Relaxed structures: SrCa3O4

In SrCa3O4, one Sr atom in 4 was replaced by Na, K or Ag. All runs used one cell of 32 atoms, in which the atoms and the lattice relaxed.

SrCa3O4 (Pm-3m), relaxed in HISS:
{"group": "Pm-3m", "cell": {"a": 4.887}, "sites": [["Ca", "3c", 0, 0.5, 0.5], ["O", "1b", 0.5, 0.5, 0.5], ["O", "3d", 0, 0, 0.5], ["Sr", "1a", 0, 0, 0]]}

Na substituting for Sr in SrCa3O4 (Pm-3m), 1 in 4, spin-polarized, relaxed in r2SCAN:
{"group": "Im-3m", "cell": {"a": 9.736}, "sites": [["Ca", "24h", 0, 0.2454, 0.2454], ["Na", "2a", 0, 0, 0], ["O", "8c", 0.25, 0.25, 0.25], ["O", "12d", 0, 0.25, 0.5], ["O", "12e", 0, 0, 0.2496], ["Sr", "6b", 0, 0, 0.5]]}

Na substituting for Sr in SrCa3O4 (Pm-3m), 1 in 4, spin-polarized, relaxed in PBEsol:
{"group": "Im-3m", "cell": {"a": 9.678}, "sites": [["Ca", "24h", 0, 0.2454, 0.2454], ["Na", "2a", 0, 0, 0], ["O", "8c", 0.25, 0.25, 0.25], ["O", "12d", 0, 0.25, 0.5], ["O", "12e", 0, 0, 0.2502], ["Sr", "6b", 0, 0, 0.5]]}

Na substituting for Sr in SrCa3O4 (Pm-3m), 1 in 4, spin-polarized, relaxed in r2SCAN+D3(BJ):
{"group": "Im-3m", "cell": {"a": 9.692}, "sites": [["Ca", "24h", 0, 0.2454, 0.2454], ["Na", "2a", 0, 0, 0], ["O", "8c", 0.25, 0.25, 0.25], ["O", "12d", 0, 0.25, 0.5], ["O", "12e", 0, 0, 0.2494], ["Sr", "6b", 0, 0, 0.5]]}

K substituting for Sr in SrCa3O4 (Pm-3m), 1 in 4, spin-polarized, relaxed in r2SCAN:
{"group": "Im-3m", "cell": {"a": 9.803}, "sites": [["Ca", "24h", 0, 0.2493, 0.2493], ["K", "2a", 0, 0, 0], ["O", "8c", 0.25, 0.25, 0.25], ["O", "12d", 0, 0.25, 0.5], ["O", "12e", 0, 0, 0.2566], ["Sr", "6b", 0, 0, 0.5]]}

K substituting for Sr in SrCa3O4 (Pm-3m), 1 in 4, spin-polarized, relaxed in PBEsol:
{"group": "Im-3m", "cell": {"a": 9.741}, "sites": [["Ca", "24h", 0, 0.249, 0.249], ["K", "2a", 0, 0, 0], ["O", "8c", 0.25, 0.25, 0.25], ["O", "12d", 0, 0.25, 0.5], ["O", "12e", 0, 0, 0.2567], ["Sr", "6b", 0, 0, 0.5]]}

K substituting for Sr in SrCa3O4 (Pm-3m), 1 in 4, spin-polarized, relaxed in r2SCAN+D3(BJ):
{"group": "Im-3m", "cell": {"a": 9.759}, "sites": [["Ca", "24h", 0, 0.2492, 0.2492], ["K", "2a", 0, 0, 0], ["O", "8c", 0.25, 0.25, 0.25], ["O", "12d", 0, 0.25, 0.5], ["O", "12e", 0, 0, 0.2563], ["Sr", "6b", 0, 0, 0.5]]}

Ag substituting for Sr in SrCa3O4 (Pm-3m), 1 in 4, spin-polarized, relaxed in r2SCAN:
{"group": "Im-3m", "cell": {"a": 9.728}, "sites": [["Ag", "2a", 0, 0, 0], ["Ca", "24h", 0, 0.2475, 0.2475], ["O", "8c", 0.25, 0.25, 0.25], ["O", "12d", 0, 0.25, 0.5], ["O", "12e", 0, 0, 0.2477], ["Sr", "6b", 0, 0, 0.5]]}

Ag substituting for Sr in SrCa3O4 (Pm-3m), 1 in 4, spin-polarized, relaxed in PBEsol:
{"group": "Im-3m", "cell": {"a": 9.666}, "sites": [["Ag", "2a", 0, 0, 0], ["Ca", "24h", 0, 0.2475, 0.2475], ["O", "8c", 0.25, 0.25, 0.25], ["O", "12d", 0, 0.25, 0.5], ["O", "12e", 0, 0, 0.248], ["Sr", "6b", 0, 0, 0.5]]}

Ag substituting for Sr in SrCa3O4 (Pm-3m), 1 in 4, spin-polarized, relaxed in r2SCAN+D3(BJ):
{"group": "Im-3m", "cell": {"a": 9.685}, "sites": [["Ag", "2a", 0, 0, 0], ["Ca", "24h", 0, 0.2475, 0.2475], ["O", "8c", 0.25, 0.25, 0.25], ["O", "12d", 0, 0.25, 0.5], ["O", "12e", 0, 0, 0.2475], ["Sr", "6b", 0, 0, 0.5]]}
